Pd12InPb3 (Im-3m)

Pd12InPb3 was modelled from Pd3In (P4/mmm) by replacing 75% of the In by Pb in an ordered pattern.

Method
VASP relaxed the cell in LDA, with PBE PAW potentials (Pd, In_d, Pb_d), a 450 eV cutoff, Gaussian smearing of 0.1 eV. A copy was also relaxed with the machine-learned potential MACE-MPA-0 and r2SCAN (VASP).

Computing times, on virtual CPUs of a shared server
Method | k-points | One run
LDA (VASP) | 5×5×5 | 2.3 min on 2 CPUs
r2SCAN (VASP) | 5×5×5 | 2.8 min on 8 CPUs
MACE-MPA-0 | n/a | under 1 s on 1 CPU
One run is the wall time to compute the 16-atom cell from scratch, at fixed geometry with those k-points, plus any analysis of its bands, orbitals and charges, which differs between methods.

The density of states is a broadened average over interpolated bands, and can be 20% or more from the value at the Fermi level itself. The orbitals' densities at the program's own Fermi level add up to more than the LDA density of states. Two such values in three are over 10% too low, and some by half.

Properties
Property | Method and value
Formation energy (eV/atom) | LDA gives −0.339, MACE-MPA-0 gives −0.335
Volume per atom (Å³) | LDA gives 15.87, MACE-MPA-0 gives 17.34, r2SCAN gives 16.73
Bulk modulus (GPa) | MACE-MPA-0 gives 133
Density of states within 0.4 eV of E_F (states/eV per atom) | LDA gives 0.40, r2SCAN gives 0.38

It has no band gap in LDA, and the states at the Fermi level are mainly Pd d.

Stability
At 0 K, MACE-MPA-0 finds no imaginary vibration at the zone centre.

Structure
The crystal is cubic, Im-3m (No. 229), with a = 7.979 Å. Its sites are Pd 24h (0, 0.248, 0.248); Pb 6b (0, 0, 1/2); In 2a (0, 0, 0).